Zr2CB (P4mm)

This crystal was derived from Zr2CN (P4mm; itself made from ZrN by substitution) by replacing N by B.

Our DFT code relaxed the cell in r2SCAN, with our DFT code's soft PAW datasets, plane waves to 500 eV, Gaussian smearing of 0.1 eV. A copy was also relaxed with PBEsol (our DFT code).

Computing times, on virtual CPUs of a shared AMD EPYC server
Method | k-points | One run
r2SCAN (our DFT code) | 10×10×2 | 54 s on 1 CPU
PBEsol (our DFT code) | 10×10×2 | 41 s on 1 CPU
SCAN (GPAW) | 10×10×2 | not given
HSE06 (our DFT code) | 10×10×2 | 2.3 min on 4 CPUs
One run is the wall time to compute the 12-atom cell from scratch, at fixed geometry with those k-points, plus any analysis of its bands, orbitals and charges, which differs between methods.

The formation energy's elemental references include diamond-cubic C. The resistivity is only the part that phonons cause in a perfect, ordered crystal, by the Boltzmann equation with harmonic phonons and no thermal expansion. In tests, half of 74 compounds measured 1.1 to 2 times r2SCAN's value, or 1.2 to 2.1 times PBEsol's, in part from their defects. A quarter measured more, carbides often several times as much, and a few about a third less than was computed. The mean over directions is the inverse of the mean conductivity, and is near a polycrystal's value.

The crystal is tetragonal (P4mm). Its primitive cell in POSCAR format:
Zr2CB
1.0
3.4008 0 0
0 3.4008 0
0 0 14.3881
C B Zr
3 3 6
Direct
0 0 0.9976
0.5 0.5 0.4997
0.5 0.5 0.8356
0.5 0.5 0.1661
0 0 0.3334
0 0 0.6673
0 0 0.1596
0.5 0.5 0.3377
0 0 0.5022
0.5 0.5 0.6697
0 0 0.8368
0.5 0.5 0.9944

Method | Formation energy (eV/atom) | Volume per atom (Å³) | Resistivity from phonons at 300 K (mean over directions), in μΩ cm | Bulk modulus (GPa)
r2SCAN | −0.740 | 13.87 | 12.6 | n/a
PBEsol | −0.660 | 13.47 | 11.5 | 198

It has no band gap in r2SCAN. It has none in HSE06 either.

At 0 K, r2SCAN finds no imaginary vibration in a supercell of 384 atoms.